Relaxed structures from a DFT study of C on Mg's site in MgAl2O4 (Fd-3m)

They can include metastable forms and reference structures, such as a clean host or a free molecule. Learned potentials proposed many of the starting structures, and made any amorphous part.

A periodic cell (Al52CMg25O104, charge +2), relaxed in r2SCAN:
182
Lattice="12.1271 4.0424 0 4.0424 0 12.1271 0 -12.1271 4.0424" pbc="T T T"
Mg 9.12 1.02 1.004
O 10.042 -2.187 1.947
O 1.899 -2.145 1.89
O 4.17 0.093 1.895
O 12.242 0.085 1.907
Al 2.032 -4.078 2.029
Al 8.115 -2.039 2.046
Al 6.106 0.003 2.044
Al 12.152 1.94 1.973
O 3.927 -4.156 2.126
O 6.203 -1.912 2.133
O 8.024 -0.114 2.138
O 10.291 2.206 2.079
Mg 7.041 -5.053 3.032
Mg 3.008 -0.989 3.012
Mg 11.115 -1.004 3.029
O 12.069 2.23 3.837
O 6.158 -8.199 3.939
O 3.936 -5.945 3.938
O 2.129 -4.14 3.93
O 8.014 -1.914 3.942
O 6.21 -0.104 3.934
Al 8.041 -8.091 4.032
O 10.318 -4.251 3.985
Al 4.048 -4.028 4.04
Al 6.076 -2.017 4.043
Al 8.12 0.01 4.035
Al 10.132 2.047 4.016
O 4.16 -10.252 4.149
Al 6.08 -10.097 4.059
O 9.951 -7.993 4.137
O 12.187 -6.441 4.093
Al 10.022 -6.11 4.066
Al 2.049 -6.046 4.07
Al 12.16 -3.896 4.078
O 4.15 -2.114 4.132
O 10.042 0.154 4.132
O 8.241 1.945 4.117
O 1.893 -7.974 4.155
O 8.167 -6.169 4.156
O 5.955 -3.919 4.153
O 12.242 -2.079 4.164
O 1.883 0.108 4.157
C 0.639 -11.503 4.674
Mg 5.065 1.008 5.042
Mg 13.136 1.038 5.035
Mg 5.049 -7.065 5.065
Mg 9.131 -3.054 5.055
O 12.19 -8.035 5.699
O 9.986 -6.186 5.941
O 4.149 -3.923 5.947
O 12.227 -3.925 5.944
O 5.955 -2.121 5.944
O 8.232 0.137 5.93
O 10.038 1.951 5.917
O 5.954 -10.233 5.952
Al 10.011 -8.063 6.022
O 8.161 -7.969 5.957
O 1.91 -6.181 5.961
Al 4.038 -2.024 6.045
Al 4.001 -10.113 6.068
Al 2.024 -8.129 6.072
Al 8.051 -6.045 6.079
Al 6.058 -4.025 6.068
Al 12.143 -1.995 6.097
Al 10.129 0.021 6.062
O 2.139 -9.993 6.184
O 3.943 -8.194 6.171
O 6.169 -5.934 6.18
O 7.983 -4.14 6.181
O 2.123 -1.899 6.17
O 10.224 -1.896 6.172
O 3.933 -0.11 6.157
O 12.027 -0.086 6.179
Mg 7.105 -1.006 7.026
Mg 7.043 -9.101 7.076
Mg 3.037 -5.056 7.072
Mg 11.121 -5.058 7.071
O 10.309 -8.141 7.881
Al 2.02 -10.103 8.044
O 3.942 -10.002 7.983
O 2.13 -8.191 7.986
O 7.983 -5.943 7.982
O 6.18 -4.135 7.986
O 3.936 -1.915 7.962
O 12.009 -1.902 7.991
O 10.209 -0.092 7.982
Al 4.041 -0.02 8.039
Al 4.044 -8.089 8.078
Al 6.058 -6.056 8.091
Al 8.081 -4.028 8.099
Al 10.101 -2.002 8.096
Al 12.132 0.007 8.098
Al 14.15 2.008 8.082
Al 12.15 -8.051 8.237
O 5.96 -7.965 8.191
O 4.155 -6.171 8.196
O 12.221 -6.186 8.208
O 9.992 -3.914 8.213
O 8.18 -2.097 8.225
O 5.969 0.103 8.152
O 14.043 0.101 8.199
O 12.243 1.906 8.21
Mg 9.123 -7.068 9.081
Mg 5.045 -3.028 9.105
Mg 13.143 -3.031 9.097
Mg 9.077 1.006 9.124
O 4.146 0.083 9.945
O 4.166 -7.982 9.989
O 5.958 -6.178 9.995
O 14.028 -6.178 9.991
O 8.178 -3.9 10.028
O 9.969 -2.1 10.032
Al 6.03 0.012 10.007
O 12.247 0.1 10.006
O 14.039 1.892 9.997
Al 2.033 -12.116 10.122
Al 8.113 -10.085 10.085
Al 6.076 -8.082 10.09
O 12.228 -7.97 10.056
Al 4.047 -6.085 10.1
Al 12.135 -6.034 10.136
Al 10.104 -4.028 10.13
Al 8.066 -2.006 10.125
Al 14.153 -0.022 10.109
Al 12.128 2.011 10.112
O 6.202 -9.995 10.187
O 7.999 -8.187 10.207
O 10.219 -5.943 10.231
O 3.939 -4.173 10.223
O 12.02 -4.135 10.241
O 14.264 -1.933 10.235
O 10.216 2.117 10.233
O 6.13 -1.847 10.282
O 7.889 -0.07 10.311
Mg 3.035 -9.099 11.079
Mg 7.085 -5.086 11.114
Mg 11.177 -1.044 11.131
Mg 15.138 3.007 11.091
Mg 11.111 -9.102 11.166
O 7.99 -10.006 12.005
O 6.18 -8.21 12.009
O 14.266 -8.194 12.022
O 3.945 -5.995 12.033
O 12.02 -5.95 12.045
O 10.211 -4.14 12.044
O 14.267 -0.14 12.037
O 12.022 2.135 12.027
Al 6.086 -10.106 12.078
Al 8.089 -8.089 12.131
Al 10.099 -6.063 12.144
Al 4.037 -4.101 12.116
Al 6.023 -2.118 12.142
Al 14.171 -2.057 12.142
O 7.887 -1.827 12.067
O 4.163 -10.222 12.199
Al 12.136 -4.056 12.158
O 5.957 -3.971 12.236
O 4.138 -2.182 12.214
O 5.707 0.049 12.184
Al 8.243 0.014 12.159
O 10.064 0.094 12.242
O 9.99 -7.976 12.253
O 8.192 -6.184 12.251
O 14.073 -3.98 12.277
O 12.273 -2.163 12.274
Mg 5.066 -7.119 13.161
Mg 13.147 -7.082 13.153
Mg 9.078 -3.007 13.151
O 5.948 -10.242 14.019
O 9.985 -6.186 14.049
Al 4.073 -10.159 14.055
O 8.177 -7.997 14.051
O 12.278 -3.969 14.081
Al 10.09 -8.096 14.153
Al 8.082 -6.08 14.158
Al 14.175 -4.084 14.171
O 12.009 -8.197 14.262
O 6.167 -5.97 14.278
O 14.337 -6.015 14.332
O 3.991 -8.3 14.358
Mg 7.053 -9.126 15.187

A periodic cell (Al52CMg25O104), relaxed in r2SCAN:
182
Lattice="12.1271 4.0424 0 4.0424 0 12.1271 0 -12.1271 4.0424" pbc="T T T"
Mg 9.102 1.022 0.996
O 10.027 -2.179 1.947
O 1.895 -2.133 1.902
O 4.175 0.094 1.918
O 12.238 0.091 1.927
Al 2.029 -4.049 2.015
Al 8.102 -2.032 2.041
Al 6.067 -0.002 2.016
Al 12.14 1.975 1.954
O 3.932 -4.157 2.135
O 6.199 -1.922 2.142
O 8.005 -0.115 2.133
O 10.246 2.191 2.09
Mg 7.023 -5.04 3.024
Mg 2.995 -0.972 2.995
Mg 11.116 -1.011 3.036
O 12.05 2.239 3.83
O 6.131 -8.202 3.931
O 3.929 -5.944 3.938
O 2.123 -4.142 3.93
O 8.004 -1.911 3.945
O 6.202 -0.105 3.934
Al 7.994 -8.091 4.041
O 10.271 -4.222 3.986
Al 4.035 -4.025 4.04
Al 6.064 -2.009 4.045
Al 8.105 0.01 4.035
Al 10.121 2.052 4.016
Al 2.035 -6.054 4.06
Al 9.982 -6.089 4.07
Al 12.15 -3.97 4.11
O 4.138 -2.108 4.136
O 10.031 0.151 4.134
O 8.223 1.938 4.131
O 4.162 -10.231 4.153
O 1.896 -7.974 4.166
O 9.837 -7.983 4.151
O 12.015 -6.278 4.207
O 8.114 -6.155 4.161
O 5.942 -3.914 4.158
O 12.236 -2.111 4.162
O 1.886 0.119 4.152
C 12.158 -7.603 4.537
Mg 5.066 1.006 5.05
Mg 13.131 1.057 5.016
Mg 5.039 -7.067 5.061
Mg 9.113 -3.044 5.07
O 12.017 -7.932 5.867
O 4.138 -3.917 5.949
O 5.95 -2.113 5.95
O 8.225 0.129 5.939
O 10.03 1.946 5.922
O 5.945 -10.231 5.954
Al 9.971 -8.064 6.044
O 8.108 -7.967 5.976
O 1.916 -6.171 5.958
O 9.908 -6.172 5.959
O 12.231 -3.907 5.97
Al 4.029 -2.014 6.049
Al 3.994 -10.121 6.062
Al 2.031 -8.127 6.083
Al 8.018 -6.047 6.08
Al 6.046 -4.02 6.075
Al 12.15 -1.995 6.085
Al 10.13 0.021 6.059
O 2.16 -9.961 6.216
O 3.952 -8.177 6.19
O 6.14 -5.931 6.187
O 7.958 -4.14 6.176
O 2.117 -1.897 6.171
O 10.235 -1.891 6.162
O 3.931 -0.106 6.16
O 12.037 -0.078 6.167
Mg 11.13 -5.092 7.034
Mg 7.018 -9.111 7.092
Mg 3.03 -5.048 7.082
Mg 7.098 -1.006 7.065
O 10.259 -8.145 7.909
Al 2.027 -10.093 8.047
O 3.954 -9.988 8.003
O 2.137 -8.169 8.007
O 7.958 -5.945 7.982
O 6.17 -4.139 7.981
O 3.933 -1.917 7.955
O 12.029 -1.888 7.978
O 10.232 -0.093 7.964
Al 4.041 -8.085 8.089
Al 12.141 -8.019 8.15
Al 6.047 -6.049 8.103
Al 8.092 -4.036 8.087
Al 10.12 -2.019 8.081
Al 4.062 -0.012 8.056
Al 12.141 0.019 8.099
Al 14.161 2.033 8.108
O 5.952 -7.959 8.21
O 4.149 -6.163 8.211
O 12.225 -6.16 8.219
O 10.018 -3.942 8.178
O 8.219 -2.132 8.183
O 5.975 0.114 8.172
O 14.05 0.121 8.216
O 12.252 1.922 8.217
Mg 9.103 -7.058 9.088
Mg 5.032 -3.035 9.1
Mg 13.134 -3.021 9.106
Mg 9.1 1.006 9.096
O 4.158 0.089 9.913
O 4.16 -7.972 10.006
O 12.225 -7.971 10.015
O 5.955 -6.17 10.011
O 14.033 -6.177 9.994
O 8.217 -3.94 9.989
O 10.021 -2.139 9.989
O 12.249 0.114 10.016
O 14.063 1.935 10.037
Al 2.024 -12.116 10.112
Al 8.101 -10.09 10.096
Al 6.066 -8.079 10.108
Al 4.041 -6.077 10.116
Al 12.139 -6.048 10.128
Al 10.12 -4.043 10.105
Al 8.098 -2.024 10.106
Al 6.076 -0.024 10.127
Al 14.159 0.01 10.132
Al 12.137 2.029 10.128
O 6.194 -9.993 10.202
O 7.987 -8.186 10.211
O 10.226 -5.955 10.228
O 3.936 -4.179 10.229
O 12.032 -4.15 10.242
O 6.188 -1.943 10.189
O 14.257 -1.922 10.243
O 7.999 -0.128 10.194
O 10.214 2.124 10.215
Mg 3.031 -9.1 11.093
Mg 11.121 -9.092 11.149
Mg 7.086 -5.047 11.116
Mg 11.129 -1.024 11.132
Mg 15.238 3.107 11.199
O 7.991 -9.995 12.005
O 6.175 -8.208 12.019
O 14.262 -8.186 12.012
O 3.94 -5.99 12.047
O 12.025 -5.962 12.042
O 10.227 -4.16 12.034
O 7.998 -1.944 12.007
O 6.22 -0.154 11.983
O 14.265 -0.138 12.047
O 11.985 2.127 12.031
Al 6.081 -10.12 12.116
Al 8.079 -8.086 12.133
Al 10.1 -6.068 12.138
Al 4.062 -4.082 12.129
Al 6.073 -2.008 12.111
Al 14.161 -2.042 12.145
Al 8.058 -0.009 12.135
Al 10.081 1.997 12.13
O 4.159 -10.207 12.214
O 9.984 -7.977 12.244
O 8.188 -6.179 12.243
Al 12.136 -4.057 12.152
O 5.968 -3.955 12.25
O 4.154 -2.221 12.224
O 10 0.091 12.24
O 14.066 -3.968 12.278
O 12.256 -2.154 12.265
Mg 9.101 -3.032 13.148
Mg 5.054 -7.125 13.177
Mg 13.146 -7.094 13.162
O 5.944 -10.234 14.037
O 8.164 -7.993 14.049
O 9.975 -6.185 14.044
Al 4.062 -10.178 14.097
Al 10.076 -8.102 14.149
O 12.263 -3.96 14.074
Al 8.071 -6.076 14.154
Al 14.166 -4.08 14.178
O 11.983 -8.189 14.26
O 6.162 -5.964 14.274
O 14.298 -6.001 14.324
O 3.973 -8.302 14.371
Mg 7.041 -9.14 15.202

A periodic cell (Al52CMg25O104, charge -2, atomic moments summing to 1.3 μB), relaxed in r2SCAN:
182
Lattice="12.1271 4.0424 0 4.0424 0 12.1271 0 -12.1271 4.0424" pbc="T T T"
Al 6.025 2.005 0.006
Mg 9.085 1.025 1.007
O 10.023 -2.15 1.937
O 1.917 -2.131 1.91
O 4.175 0.105 1.925
O 12.243 0.13 1.917
Al 2.026 -4.01 2.01
Al 8.103 -2.024 2.035
Al 6.061 0.002 2.019
Al 12.129 2.08 2.02
O 3.944 -4.14 2.118
O 6.197 -1.916 2.136
O 7.989 -0.118 2.137
O 10.182 2.103 2.156
Mg 7.06 -5.055 3.02
Mg 2.986 -0.958 2.996
Mg 11.126 -0.979 3.032
O 6.14 -8.202 3.942
C 11.986 -6.546 3.924
O 3.976 -5.886 3.934
O 2.152 -4.107 3.932
O 8.006 -1.922 3.945
O 6.198 -0.116 3.938
Al 10.039 -6.151 4.026
O 10.312 -4.223 3.959
Al 4.064 -4.005 4.019
Al 6.078 -2.011 4.04
Al 8.1 -0.002 4.049
Al 10.11 2.028 4.048
O 12.005 2.114 3.961
Al 8.021 -8.113 4.073
Al 2.069 -5.977 4.083
Al 12.247 -3.965 4.077
O 5.971 -3.911 4.144
O 4.156 -2.105 4.128
O 4.15 -10.216 4.164
O 9.851 -8.059 4.166
O 2.048 -7.778 4.199
O 8.153 -6.177 4.153
O 12.258 -2.077 4.162
O 1.907 0.114 4.176
O 10 0.108 4.169
O 8.19 1.905 4.166
O 0.778 -9.729 4.253
Mg 9.153 -3.062 5.046
Mg 5.042 -7.054 5.052
Mg 5.078 0.999 5.063
Mg 13.136 1.02 5.058
O 4.165 -3.919 5.938
O 5.96 -2.126 5.941
O 5.952 -10.222 5.966
O 8.144 -7.972 5.983
O 9.945 -6.189 5.963
O 1.929 -6.088 6.001
O 12.278 -3.85 5.991
Al 4.034 -2.025 6.037
O 8.203 0.106 5.96
O 9.993 1.909 5.968
Al 14.134 4.039 6.05
Al 4.014 -10.103 6.089
Al 2.068 -8.076 6.101
Al 10.116 -8.096 6.072
Al 8.072 -6.074 6.076
Al 6.076 -4.031 6.061
Al 12.164 -1.985 6.092
O 3.934 -0.126 6.147
Al 10.111 0.005 6.075
O 11.952 -8.23 6.225
O 3.991 -8.145 6.227
O 6.169 -5.934 6.18
O 7.986 -4.147 6.165
O 2.126 -1.918 6.174
O 10.238 -1.903 6.177
O 12.021 -0.085 6.197
O 2.219 -9.914 6.281
Mg 11.178 -5.097 6.999
Mg 7.052 -9.101 7.101
Mg 3.064 -5.011 7.11
Mg 7.105 -1.039 7.067
O 3.936 -1.944 7.933
O 3.985 -9.969 8.041
O 10.177 -8.204 8.01
O 2.166 -8.139 8.039
Al 12.121 -8.071 8.042
O 7.971 -5.939 7.986
O 6.187 -4.133 7.972
O 12.028 -1.879 8.002
O 10.223 -0.106 7.984
Al 4.068 -0.038 8.021
Al 2.032 -10.093 8.071
Al 4.06 -8.07 8.112
Al 6.07 -6.042 8.1
Al 8.115 -4.044 8.078
Al 10.13 -2.031 8.086
Al 12.132 0.02 8.108
O 5.978 0.094 8.135
Al 14.159 2.034 8.104
O 5.975 -7.945 8.226
O 12.234 -6.159 8.219
O 4.175 -6.138 8.227
O 10.039 -3.953 8.173
O 8.232 -2.148 8.185
O 14.046 0.133 8.226
O 12.241 1.927 8.215
Mg 9.089 -7.061 9.105
Mg 5.048 -3.027 9.094
Mg 13.139 -3.009 9.118
Mg 9.091 1.017 9.093
O 4.165 0.017 9.85
O 12.226 -7.974 10
O 4.172 -7.944 10.025
O 14.035 -6.175 10.005
O 5.97 -6.147 10.019
O 8.228 -3.944 9.987
O 10.026 -2.146 9.993
O 12.244 0.126 10.019
O 14.057 1.951 10.032
Al 8.092 -10.099 10.109
Al 6.076 -8.066 10.121
Al 12.13 -6.07 10.102
Al 4.055 -6.045 10.129
Al 10.128 -4.05 10.098
Al 8.102 -2.025 10.108
Al 6.073 -0.024 10.104
Al 14.159 0.034 10.137
Al 12.13 2.037 10.13
O 6.188 -9.985 10.21
O 7.979 -8.183 10.233
O 10.216 -5.952 10.231
O 12.032 -4.151 10.236
O 3.937 -4.142 10.233
O 6.207 -1.951 10.175
O 14.266 -1.893 10.239
O 8.009 -0.131 10.18
O 10.204 2.125 10.217
Mg 3.028 -9.084 11.092
Mg 11.111 -9.092 11.12
Mg 7.091 -5.025 11.13
Mg 11.116 -1.008 11.129
Mg 15.236 3.164 11.198
O 6.216 -0.158 11.942
O 7.983 -9.995 12.007
O 6.168 -8.196 12.02
O 14.259 -8.203 11.993
O 12.009 -5.96 12.024
O 3.945 -5.944 12.043
O 10.228 -4.157 12.03
O 8.005 -1.936 12.004
O 14.26 -0.11 12.041
O 11.965 2.108 12.028
Al 6.076 -10.127 12.105
Al 10.099 -6.069 12.137
Al 12.141 -4.051 12.142
Al 4.052 -4.016 12.145
Al 6.062 -1.971 12.122
Al 14.164 -2.017 12.143
Al 8.032 0.004 12.132
O 4.148 -10.235 12.17
Al 8.068 -8.092 12.155
O 5.958 -3.916 12.235
O 14.058 -3.928 12.247
O 4.15 -2.135 12.236
O 9.985 0.1 12.241
O 9.979 -7.982 12.251
O 8.187 -6.176 12.25
O 12.25 -2.133 12.253
Mg 13.107 -7.12 13.117
Mg 9.109 -3.021 13.139
Mg 5.068 -7.078 13.165
O 5.945 -10.252 13.96
Al 4.011 -10.19 14.038
O 9.98 -6.186 14.045
O 8.144 -7.999 14.071
O 12.256 -3.934 14.059
Al 10.062 -8.105 14.164
Al 8.07 -6.069 14.163
O 14.204 -5.958 14.194
Al 14.18 -4.072 14.166
O 3.972 -8.255 14.288
O 11.977 -8.196 14.268
O 6.175 -5.915 14.267
Mg 6.905 -9.179 15.269

A periodic cell (Al52CMg25O104, charge -1, atomic moments summing to 0.6 μB), relaxed in r2SCAN:
182
Lattice="12.1271 4.0424 0 4.0424 0 12.1271 0 -12.1271 4.0424" pbc="T T T"
Mg 9.076 1.017 1.007
O 1.904 -2.124 1.902
O 4.166 0.099 1.917
O 12.236 0.131 1.909
Al 2.016 -4.009 2.008
O 10.027 -2.168 1.951
Al 8.1 -2.035 2.045
Al 6.056 -0.007 2.016
Al 12.122 2.086 2.004
O 3.934 -4.139 2.121
O 6.194 -1.93 2.138
O 7.987 -0.13 2.137
O 10.176 2.103 2.153
Mg 7.035 -5.051 3.03
Mg 2.984 -0.965 2.995
Mg 11.122 -0.971 3.027
O 6.128 -8.207 3.934
O 3.957 -5.908 3.932
O 2.136 -4.12 3.932
O 7.999 -1.934 3.948
O 6.19 -0.121 3.936
O 12.007 2.134 3.934
O 10.325 -4.257 3.977
Al 4.044 -4.011 4.027
Al 6.065 -2.015 4.043
Al 8.094 -0.01 4.049
Al 10.108 2.022 4.046
O 0.674 -9.869 4.097
Al 7.997 -8.127 4.076
Al 9.984 -6.169 4.091
Al 2.058 -6.002 4.064
Al 12.221 -3.941 4.071
O 4.143 -2.108 4.134
O 4.148 -10.222 4.151
O 9.818 -8.073 4.178
O 1.989 -7.844 4.162
C 11.965 -6.724 4.209
O 8.131 -6.177 4.159
O 5.95 -3.915 4.154
O 12.246 -2.083 4.153
O 1.896 0.116 4.161
O 9.998 0.105 4.167
O 8.19 1.898 4.159
Mg 5.061 1 5.049
Mg 5.042 -7.058 5.054
Mg 9.142 -3.071 5.052
Mg 13.13 1.031 5.05
O 4.147 -3.916 5.947
O 5.948 -2.125 5.948
O 5.941 -10.23 5.959
O 8.115 -7.977 5.989
O 9.915 -6.195 5.989
O 1.92 -6.13 5.978
O 12.261 -3.895 5.955
Al 4.027 -2.019 6.045
O 8.202 0.102 5.96
O 9.999 1.905 5.962
Al 3.999 -10.111 6.071
Al 2.06 -8.085 6.089
Al 10.067 -8.115 6.089
Al 8.038 -6.079 6.095
Al 6.059 -4.028 6.069
Al 12.153 -1.996 6.086
Al 10.112 -0.002 6.071
Al 8.098 2.025 6.053
O 2.18 -9.924 6.23
O 3.971 -8.156 6.205
O 11.925 -8.194 6.192
O 6.151 -5.933 6.186
O 7.973 -4.153 6.17
O 2.12 -1.909 6.182
O 10.236 -1.915 6.172
O 3.926 -0.119 6.153
O 12.026 -0.095 6.187
Mg 11.144 -5.088 7.024
Mg 7.034 -9.118 7.104
Mg 3.042 -5.028 7.096
Mg 7.093 -1.033 7.072
Al 2.016 -10.098 8.046
O 3.959 -9.979 8.013
O 2.149 -8.152 8.018
O 10.171 -8.207 8.006
Al 12.113 -8.061 8.039
O 7.955 -5.94 7.995
O 6.176 -4.135 7.976
O 3.929 -1.918 7.961
O 12.029 -1.896 7.989
O 10.226 -0.115 7.977
Al 4.057 -0.025 8.034
Al 4.049 -8.075 8.098
Al 6.053 -6.043 8.104
Al 8.101 -4.043 8.085
Al 10.123 -2.033 8.086
Al 12.133 0.013 8.101
Al 14.15 2.035 8.105
O 5.959 -7.95 8.215
O 12.222 -6.159 8.211
O 4.157 -6.146 8.219
O 10.026 -3.951 8.182
O 8.223 -2.145 8.185
O 5.961 0.1 8.154
O 14.043 0.126 8.222
O 12.238 1.923 8.212
Mg 9.089 -7.057 9.106
Mg 5.038 -3.034 9.098
Mg 13.135 -3.019 9.114
Mg 9.1 1.01 9.083
O 4.156 0.127 9.917
O 12.223 -7.973 9.995
O 4.165 -7.95 10.009
O 5.957 -6.152 10.016
O 14.027 -6.176 9.989
O 8.219 -3.94 9.991
O 10.023 -2.146 9.994
O 12.241 0.116 10.015
O 14.05 1.947 10.03
Al 6.071 -8.068 10.107
Al 14.129 -8.082 10.089
Al 4.045 -6.051 10.123
Al 12.13 -6.072 10.104
Al 10.124 -4.048 10.107
Al 8.096 -2.024 10.104
Al 6.084 -0.014 10.108
Al 14.151 0.022 10.134
Al 12.123 2.031 10.125
O 6.19 -9.992 10.192
O 7.978 -8.186 10.22
O 10.22 -5.951 10.235
O 12.034 -4.156 10.243
O 3.925 -4.149 10.231
O 6.189 -1.935 10.172
O 14.257 -1.91 10.245
O 8.004 -0.125 10.176
O 10.202 2.127 10.21
Mg 3.014 -9.078 11.06
Mg 11.114 -9.091 11.119
Mg 7.081 -5.026 11.126
Mg 11.123 -1.021 11.135
Mg 15.199 3.144 11.186
O 6.212 -0.147 11.942
O 7.989 -9.997 11.997
O 6.171 -8.199 12.006
O 14.261 -8.187 12.008
O 3.937 -5.953 12.041
O 12.026 -5.966 12.04
O 10.232 -4.159 12.039
O 7.994 -1.936 11.998
O 14.252 -0.119 12.042
O 11.956 2.1 12.024
O 4.159 -10.213 12.133
Al 6.099 -10.125 12.074
Al 8.076 -8.085 12.134
Al 10.104 -6.069 12.138
Al 12.142 -4.063 12.149
Al 4.045 -4.02 12.14
Al 6.054 -1.969 12.116
Al 14.164 -2.028 12.15
Al 8.033 -0.002 12.129
Al 10.065 1.993 12.128
O 9.982 -7.977 12.243
O 8.187 -6.172 12.242
O 5.949 -3.914 12.231
O 4.138 -2.13 12.228
O 9.983 0.089 12.238
O 14.068 -3.959 12.274
O 12.256 -2.154 12.267
Mg 5.077 -7.071 13.145
Mg 9.098 -3.023 13.135
Mg 13.141 -7.1 13.159
O 5.96 -10.213 13.948
Al 4.081 -10.115 13.946
O 8.156 -7.987 14.049
O 9.977 -6.184 14.043
O 12.276 -3.967 14.077
Al 10.071 -8.101 14.153
Al 8.07 -6.06 14.153
Al 14.182 -4.073 14.184
O 3.987 -8.256 14.293
O 11.981 -8.193 14.27
O 14.337 -6.007 14.3
O 6.169 -5.923 14.261
Mg 6.997 -9.141 15.209

A periodic cell (Al52CMg25O104, charge +1, atomic moments summing to 0.7 μB), relaxed in r2SCAN:
182
Lattice="12.1271 4.0424 0 4.0424 0 12.1271 0 -12.1271 4.0424" pbc="T T T"
Mg 9.112 1.015 1.001
O 10.035 -2.184 1.947
O 1.893 -2.142 1.89
O 4.17 0.101 1.911
O 12.239 0.091 1.914
Al 2.023 -4.063 2.024
Al 8.109 -2.039 2.043
Al 6.094 0.005 2.042
Al 12.139 1.98 1.96
O 3.926 -4.155 2.127
O 6.196 -1.913 2.134
O 8.014 -0.117 2.138
O 10.261 2.176 2.093
Mg 7.048 -5.057 3.034
Mg 2.996 -0.984 3.004
Mg 11.12 -1.008 3.032
O 12.065 2.226 3.84
O 6.158 -8.198 3.94
O 3.935 -5.944 3.938
O 2.128 -4.142 3.931
O 8.009 -1.917 3.943
O 6.207 -0.108 3.937
Al 8.042 -8.089 4.037
O 12.127 -6.402 4.036
O 10.314 -4.249 3.982
Al 4.044 -4.029 4.038
Al 6.071 -2.018 4.043
Al 8.117 0.008 4.038
Al 10.13 2.046 4.013
Al 6.07 -10.101 4.059
O 9.916 -8.005 4.126
Al 10.065 -6.126 4.055
Al 2.043 -6.049 4.066
Al 12.169 -3.943 4.088
O 4.145 -2.115 4.131
O 10.037 0.144 4.138
O 8.233 1.939 4.128
O 4.16 -10.239 4.159
O 1.905 -7.967 4.163
O 8.175 -6.167 4.155
O 5.954 -3.922 4.152
O 12.241 -2.1 4.165
O 1.895 0.116 4.161
C 0.439 -11.698 4.478
Mg 5.069 1.007 5.048
Mg 13.13 1.04 5.028
Mg 5.053 -7.061 5.064
Mg 9.134 -3.059 5.051
O 12.126 -8.095 5.736
O 9.991 -6.189 5.938
O 4.151 -3.927 5.946
O 5.954 -2.123 5.944
O 8.227 0.13 5.937
O 10.034 1.945 5.921
O 5.955 -10.229 5.957
Al 10.058 -8.074 6.006
O 8.173 -7.97 5.961
O 1.912 -6.176 5.963
O 12.234 -3.92 5.957
Al 4.034 -2.025 6.044
Al 4 -10.103 6.078
Al 2.032 -8.128 6.081
Al 8.07 -6.053 6.072
Al 6.063 -4.029 6.067
Al 12.143 -2.001 6.092
Al 10.126 0.018 6.063
O 2.16 -9.97 6.207
O 3.957 -8.179 6.184
O 6.177 -5.935 6.18
O 7.985 -4.14 6.181
O 2.121 -1.904 6.168
O 10.223 -1.898 6.174
O 3.933 -0.112 6.158
O 12.026 -0.088 6.178
Mg 7.097 -1.008 7.04
Mg 7.053 -9.097 7.076
Mg 3.038 -5.055 7.076
Mg 11.13 -5.07 7.059
O 10.305 -8.145 7.883
Al 2.027 -10.094 8.046
O 3.956 -9.99 7.999
O 2.14 -8.175 8.002
O 7.987 -5.942 7.982
O 6.183 -4.137 7.983
O 3.934 -1.921 7.954
O 12.01 -1.898 7.992
O 10.209 -0.093 7.983
Al 4.042 -0.015 8.04
Al 4.05 -8.084 8.086
Al 6.066 -6.056 8.093
Al 8.087 -4.029 8.097
Al 10.102 -2.006 8.095
Al 12.133 0.009 8.099
Al 14.153 2.014 8.088
O 5.968 -7.963 8.199
Al 12.159 -8.042 8.187
O 4.163 -6.166 8.2
O 12.228 -6.173 8.212
O 10 -3.919 8.208
O 8.187 -2.102 8.221
O 5.97 0.102 8.165
O 14.044 0.104 8.203
O 12.243 1.909 8.21
Mg 9.126 -7.074 9.076
Mg 5.039 -3.033 9.102
Mg 13.139 -3.028 9.103
Mg 9.07 1 9.128
O 4.132 0.072 9.912
O 4.17 -7.977 9.998
O 12.227 -7.969 10.033
O 5.963 -6.175 10
O 14.029 -6.174 9.996
O 8.184 -3.905 10.024
O 9.97 -2.103 10.03
O 12.245 0.103 10.009
O 14.046 1.904 10.007
Al 2.028 -12.117 10.116
Al 8.11 -10.09 10.092
Al 6.078 -8.082 10.098
Al 4.049 -6.082 10.104
Al 12.134 -6.039 10.129
Al 10.103 -4.03 10.126
Al 8.06 -2.006 10.127
Al 6.012 0.001 10.054
Al 14.155 -0.013 10.115
Al 12.131 2.016 10.117
O 6.2 -9.996 10.198
O 8 -8.189 10.21
O 10.216 -5.945 10.23
O 3.938 -4.18 10.222
O 12.016 -4.136 10.243
O 14.263 -1.93 10.236
O 10.211 2.115 10.231
O 6.139 -1.876 10.256
O 7.888 -0.073 10.31
Mg 3.038 -9.099 11.089
Mg 7.083 -5.074 11.12
Mg 11.16 -1.032 11.135
Mg 15.168 3.035 11.123
Mg 11.116 -9.098 11.155
O 7.989 -10.006 12.01
O 6.182 -8.209 12.014
O 14.258 -8.196 12.011
O 3.944 -5.994 12.037
O 12.015 -5.952 12.041
O 10.207 -4.141 12.043
O 14.259 -0.147 12.036
O 12.009 2.127 12.027
Al 6.078 -10.112 12.098
Al 8.087 -8.092 12.135
Al 10.097 -6.064 12.143
Al 4.04 -4.099 12.124
Al 6.005 -2.073 12.135
Al 14.165 -2.055 12.142
O 7.885 -1.829 12.066
O 5.739 -0.013 12.124
O 4.161 -10.218 12.21
Al 12.133 -4.055 12.157
O 5.959 -3.96 12.238
O 4.124 -2.22 12.207
Al 8.188 0.025 12.171
O 10.036 0.095 12.245
O 9.989 -7.977 12.251
O 8.191 -6.184 12.251
O 14.066 -3.972 12.272
O 12.262 -2.158 12.27
Mg 13.141 -7.088 13.15
Mg 9.07 -3.003 13.147
Mg 5.061 -7.122 13.167
O 5.943 -10.244 14.025
O 9.982 -6.186 14.049
Al 4.06 -10.174 14.1
O 8.174 -7.998 14.054
O 12.269 -3.962 14.077
Al 10.087 -8.099 14.154
Al 8.077 -6.078 14.158
Al 14.173 -4.087 14.171
O 11.999 -8.199 14.258
O 6.165 -5.965 14.275
O 14.307 -6.001 14.304
O 3.986 -8.297 14.356
Mg 7.041 -9.135 15.194
